Computed properties of Sr2CaTe3 (P-3m1)

This crystal was modelled from Sr2CaO3 (P-3m1) by replacing O by Te.

How was it computed?
We optimised the atoms and lattice with plane-wave r2SCAN in VASP, keeping the symmetry. We then ran the hybrid HSE06 (VASP) on the result.

Computing times, on virtual CPUs of a shared Intel Xeon server
Method | k-points | One run
r2SCAN (VASP) | 7×7×2 | 2.6 min on 1 CPU
OFR2 (VASP) | 7×7×2 | 1.9 min on 2 CPUs
SCAN (VASP) | 7×7×2 | 4.8 min on 2 CPUs
HSE06 (VASP) | 4×4×1 | 5.6 min on 1 CPU
DD-RSH-CAM (VASP) | 4×4×1 | 4.1 min on 1 CPU
One run is the wall time to compute the 6-atom cell from scratch, at fixed geometry with those k-points, plus any analysis of its bands, orbitals and charges, which differs between methods. One run of DD-RSH-CAM (VASP) leaves out the run for its permittivity.

Spin-orbit coupling is left out of the properties listed below, though the crystal holds Te. For the thermal conductivity, force constants were fitted to randomly displaced supercells, with k-meshes of their own, for the phonons' Boltzmann equation with three-phonon, four-phonon and isotope scattering. The crystal is perfect, ordered and at its 0 K volume, and conduction and scattering by electrons are left out. With r2SCAN or PBEsol, half of about 90 measured crystals came within a fifth and nine in ten within a factor of 2, not counting the softest and most anharmonic, for which no value is given. Where no program gave Born charges under r2SCAN, PBEsol's were used, which in eleven tests changed a value by up to 4%. A random alloy can conduct several times less than an ordered one, and tens of times less if its masses differ widely. A learned potential lacks long-range dipole forces, and is typically 10 to 25% from DFT.

What does the calculation predict?
Property | Method and value
Band gap (eV) | r2SCAN gives 2.07, HSE06 gives 2.42
Formation energy (eV/atom) | r2SCAN gives −1.996
Volume per atom (Å³) | r2SCAN gives 36.01
Mean lattice thermal conductivity at 300 K (W/(m K)) | r2SCAN gives 5.72

In r2SCAN the gap is indirect; the valence edge is mainly Te p; the conduction edge is mainly Sr d and Ca d.

What is known of its stability?
At 0 K, r2SCAN finds no imaginary vibration at the zone centre.

Where are the atoms?
data_Sr2CaTe3
_symmetry_space_group_name_H-M 'P-3m1'
_symmetry_Int_Tables_number 164
_cell_length_a 4.669
_cell_length_b 4.669
_cell_length_c 11.445
_cell_angle_alpha 90
_cell_angle_beta 90
_cell_angle_gamma 120
loop_
_atom_site_label
_atom_site_fract_x
_atom_site_fract_y
_atom_site_fract_z
Te1 0 0 0.5
Te2 0.6667 0.3333 0.156
Ca1 0 0 0
Sr1 0.3333 0.6667 0.3284